Relaxed structures: Hf3RuPd2

Films of Hf3RuPd2 with (110) faces were cut to different thicknesses. Each has the bulk's composition, and bare surfaces. The in-plane lattice was held at the bulk's, and all atoms relaxed.

Hf3RuPd2 (P4/mmm), relaxed in PBEsol:
{"group": "P4/mmm", "cell": {"a": 3.191, "c": 10.203}, "sites": [["Hf", "1a", 0, 0, 0], ["Hf", "2g", 0, 0, 0.3409], ["Pd", "2h", 0.5, 0.5, 0.1784], ["Ru", "1d", 0.5, 0.5, 0.5]]}

The (110) surface of Hf3RuPd2 (P4/mmm), 4.5 Å film, relaxed in r2SCAN:
12
Lattice="10.2578 0 0 0 4.5486 0 0 0 15.2566" pbc="T T F"
Hf 0 2.274 6.484
Hf 3.58 2.274 6.504
Hf 6.678 2.274 6.504
Pd 1.707 0 6.743
Ru 5.129 0 6.662
Pd 8.551 0 6.743
Pd 1.707 2.274 8.514
Pd 8.551 2.274 8.514
Ru 5.129 2.274 8.594
Hf 0 0 8.773
Hf 3.58 0 8.752
Hf 6.678 0 8.752

The (110) surface of Hf3RuPd2 (P4/mmm), 4.5 Å film, relaxed in PBEsol:
12
Lattice="10.2029 0 0 0 4.5133 0 0 0 15.2566" pbc="T T F"
Hf 0 2.257 6.478
Hf 3.555 2.257 6.507
Hf 6.648 2.257 6.507
Pd 1.694 0 6.749
Ru 5.101 0 6.67
Pd 8.509 0 6.749
Pd 1.694 2.257 8.507
Pd 8.509 2.257 8.507
Ru 5.101 2.257 8.587
Hf 3.555 0 8.75
Hf 6.648 0 8.75
Hf 0 0 8.779

The (110) surface of Hf3RuPd2 (P4/mmm), 6.8 Å film, relaxed in r2SCAN:
18
Lattice="10.2578 0 0 0 4.5486 0 0 0 17.5132" pbc="T T F"
Hf 3.594 2.274 6.41
Hf 6.664 2.274 6.41
Hf 0 2.274 6.541
Ru 5.129 0 6.634
Pd 1.718 0 6.698
Pd 8.54 0 6.698
Hf 0 0 8.757
Hf 3.542 0 8.757
Hf 6.715 0 8.757
Pd 1.889 2.274 8.757
Ru 5.129 2.274 8.757
Pd 8.368 2.274 8.757
Pd 1.718 0 10.815
Pd 8.54 0 10.815
Ru 5.129 0 10.879
Hf 0 2.274 10.972
Hf 3.594 2.274 11.103
Hf 6.664 2.274 11.103

The (110) surface of Hf3RuPd2 (P4/mmm), 6.8 Å film, relaxed in PBEsol:
18
Lattice="10.2029 0 0 0 4.5133 0 0 0 17.5132" pbc="T T F"
Hf 3.564 2.257 6.421
Hf 6.639 2.257 6.421
Ru 5.101 0 6.633
Pd 1.776 0 6.697
Pd 8.427 0 6.697
Hf 0 2.257 6.67
Hf 0 0 8.757
Hf 3.527 0 8.757
Hf 6.676 0 8.757
Pd 1.932 2.257 8.757
Ru 5.101 2.257 8.757
Pd 8.271 2.257 8.757
Pd 1.776 0 10.816
Pd 8.427 0 10.816
Hf 0 2.257 10.843
Ru 5.101 0 10.88
Hf 3.564 2.257 11.092
Hf 6.639 2.257 11.092

The (110) surface of Hf3RuPd2 (P4/mmm), 9.0 Å film, relaxed in r2SCAN:
24
Lattice="10.2578 0 0 0 4.5486 0 0 0 19.7698" pbc="T T F"
Hf 3.595 2.274 6.372
Hf 6.662 2.274 6.372
Ru 5.129 0 6.62
Pd 1.712 0 6.712
Pd 8.545 0 6.712
Hf 0 2.274 6.701
Hf 3.542 0 8.7
Hf 6.716 0 8.7
Pd 1.954 2.274 8.704
Ru 5.129 2.274 8.719
Pd 8.304 2.274 8.704
Hf 0 0 8.867
Hf 0 2.274 10.903
Pd 1.954 0 11.066
Ru 5.129 0 11.051
Pd 8.304 0 11.066
Hf 3.542 2.274 11.069
Hf 6.716 2.274 11.069
Hf 0 0 13.069
Pd 1.712 2.274 13.058
Ru 5.129 2.274 13.15
Pd 8.545 2.274 13.058
Hf 3.595 0 13.398
Hf 6.662 0 13.398

The (110) surface of Hf3RuPd2 (P4/mmm), 9.0 Å film, relaxed in PBEsol:
24
Lattice="10.2029 0 0 0 4.5133 0 0 0 19.7698" pbc="T T F"
Hf 3.566 2.257 6.396
Hf 6.637 2.257 6.396
Ru 5.101 0 6.628
Pd 1.715 0 6.725
Pd 8.488 0 6.725
Hf 0 2.257 6.726
Hf 3.524 0 8.71
Hf 6.679 0 8.71
Pd 1.94 2.257 8.729
Ru 5.101 2.257 8.724
Pd 8.263 2.257 8.729
Hf 0 0 8.878
Hf 0 2.257 10.892
Pd 1.94 0 11.04
Ru 5.101 0 11.046
Pd 8.263 0 11.04
Hf 3.524 2.257 11.06
Hf 6.679 2.257 11.06
Hf 0 0 13.043
Pd 1.715 2.257 13.045
Pd 8.488 2.257 13.045
Ru 5.101 2.257 13.142
Hf 3.566 0 13.374
Hf 6.637 0 13.374
